Relaxed structures: Y3GaSi3

Films of Y3GaSi3 were cut with (010) or (100) faces. Each has the bulk's composition, and bare surfaces. Indices refer to the conventional cell of the ordered crystal (Imm2). The in-plane lattice was held at the bulk's, and all atoms relaxed.

Y3GaSi3 (Imm2), relaxed in r2SCAN:
{"group": "Imm2", "cell": {"a": 3.888, "b": 4.243, "c": 17.812}, "sites": [["Ga", "2b", 0, 0.5, 0.7493], ["Si", "2a", 0, 0, 0.1674], ["Si", "2a", 0, 0, 0.4634], ["Si", "2b", 0, 0.5, 0.8828], ["Y", "2a", 0, 0, 0.6301], ["Y", "2a", 0, 0, 0.9999], ["Y", "2b", 0, 0.5, 0.3192]]}

Y3GaSi3 (Imm2), relaxed in PBEsol:
{"group": "Imm2", "cell": {"a": 3.864, "b": 4.174, "c": 17.682}, "sites": [["Ga", "2b", 0, 0.5, 0.7492], ["Si", "2a", 0, 0, 0.1665], ["Si", "2a", 0, 0, 0.464], ["Si", "2b", 0, 0.5, 0.8829], ["Y", "2a", 0, 0, 0.6298], ["Y", "2a", 0, 0, 0], ["Y", "2b", 0, 0.5, 0.3196]]}

The (010) surface of Y3GaSi3 (Imm2), 10.4 Å film, relaxed in r2SCAN:
35
Lattice="17.8119 0 0 0 3.8883 0 0 0 21.3488" pbc="T T F"
Si 2.075 0 6.372
Ga 4.463 0 6.357
Si 0.743 1.944 6.403
Y 8.891 1.944 6.447
Y 15.494 1.944 6.428
Si 5.827 1.944 6.48
Y 12.137 0 6.591
Y 6.582 0 8.546
Si 9.543 0 8.522
Si 14.87 0 8.503
Y 0.004 0 8.57
Y 3.227 1.944 8.587
Si 10.979 1.944 8.554
Ga 13.386 1.944 8.57
Si 2.097 0 10.674
Ga 4.477 0 10.674
Y 12.095 0 10.674
Si 0.664 1.944 10.674
Si 5.932 1.944 10.674
Y 8.903 1.944 10.674
Y 15.501 1.944 10.674
Y 0.004 0 12.779
Y 6.582 0 12.803
Si 9.543 0 12.827
Si 14.87 0 12.845
Y 3.227 1.944 12.762
Si 10.979 1.944 12.795
Ga 13.386 1.944 12.778
Y 12.137 0 14.758
Si 0.743 1.944 14.946
Si 5.827 1.944 14.869
Y 8.891 1.944 14.902
Y 15.494 1.944 14.921
Si 2.075 0 14.977
Ga 4.463 0 14.992

The (010) surface of Y3GaSi3 (Imm2), 10.4 Å film, relaxed in PBEsol:
35
Lattice="17.6822 0 0 0 3.8644 0 0 0 21.3488" pbc="T T F"
Si 2.057 0 6.437
Ga 4.433 0 6.424
Si 0.711 1.932 6.465
Si 5.812 1.932 6.544
Y 8.828 1.932 6.518
Y 15.387 1.932 6.505
Y 12.042 0 6.667
Si 14.769 0 8.544
Y -0.001 0 8.594
Y 6.546 0 8.573
Si 9.471 0 8.562
Y 3.197 1.932 8.613
Si 10.899 1.932 8.595
Ga 13.286 1.932 8.614
Si 2.082 0 10.674
Ga 4.447 0 10.674
Y 11.996 0 10.674
Si 0.65 1.932 10.674
Si 5.898 1.932 10.674
Y 8.833 1.932 10.674
Y 15.397 1.932 10.674
Y 3.197 1.932 12.736
Ga 13.286 1.932 12.735
Y -0.001 0 12.755
Y 6.546 0 12.776
Si 9.471 0 12.787
Si 14.769 0 12.805
Si 10.899 1.932 12.754
Y 12.042 0 14.681
Si 5.812 1.932 14.805
Y 8.828 1.932 14.831
Y 15.387 1.932 14.844
Si 2.057 0 14.912
Ga 4.433 0 14.925
Si 0.711 1.932 14.884

The (100) surface of Y3GaSi3 (Imm2), 9.7 Å film, relaxed in r2SCAN:
35
Lattice="4.2427 0 0 0 17.8119 0 0 0 20.729" pbc="T T F"
Ga 0 13.412 6.174
Si 2.121 5.666 6.316
Si 2.121 0.962 6.389
Si 0 10.902 6.409
Y 2.121 15.523 6.43
Y 0 3.258 6.498
Y 2.121 8.911 6.453
Y 0 0.001 8.349
Y 0 6.571 8.337
Y 2.121 12.128 8.288
Si 0 14.773 8.32
Si 2.121 2.07 8.445
Ga 2.121 4.478 8.404
Si 0 9.59 8.396
Si 2.121 0.64 10.365
Y 0 3.226 10.365
Si 2.121 5.9 10.365
Y 2.121 8.892 10.365
Si 0 10.983 10.365
Ga 0 13.381 10.365
Y 2.121 15.503 10.365
Si 2.121 2.07 12.284
Ga 2.121 4.478 12.325
Si 0 9.59 12.333
Y 0 0.001 12.38
Y 0 6.571 12.392
Y 2.121 12.128 12.441
Si 0 14.773 12.409
Y 0 3.258 14.231
Si 2.121 0.962 14.34
Y 2.121 8.911 14.276
Si 0 10.902 14.32
Y 2.121 15.523 14.299
Si 2.121 5.666 14.413
Ga 0 13.412 14.555

The (100) surface of Y3GaSi3 (Imm2), 9.7 Å film, relaxed in PBEsol:
35
Lattice="4.1745 0 0 0 17.6822 0 0 0 20.729" pbc="T T F"
Ga 0 13.316 6.191
Si 2.087 5.635 6.336
Si 2.087 0.943 6.407
Si 0 10.825 6.427
Y 0 3.225 6.536
Y 2.087 8.823 6.483
Y 2.087 15.44 6.463
Y 2.087 12.032 8.314
Si 0 14.666 8.335
Ga 2.087 4.447 8.418
Y 0 6.537 8.359
Si 0 9.515 8.409
Y 0 17.674 8.372
Si 2.087 2.057 8.456
Si 2.087 0.621 10.365
Y 0 3.202 10.365
Si 2.087 5.877 10.365
Y 2.087 8.827 10.365
Si 0 10.904 10.365
Ga 0 13.282 10.365
Y 2.087 15.392 10.365
Si 2.087 2.057 12.273
Ga 2.087 4.447 12.312
Si 0 9.515 12.32
Y 0 6.537 12.37
Y 2.087 12.032 12.415
Si 0 14.666 12.394
Y 0 17.674 12.357
Y 0 3.225 14.193
Y 2.087 8.823 14.246
Si 2.087 0.943 14.322
Si 0 10.825 14.302
Y 2.087 15.44 14.266
Si 2.087 5.635 14.393
Ga 0 13.316 14.538
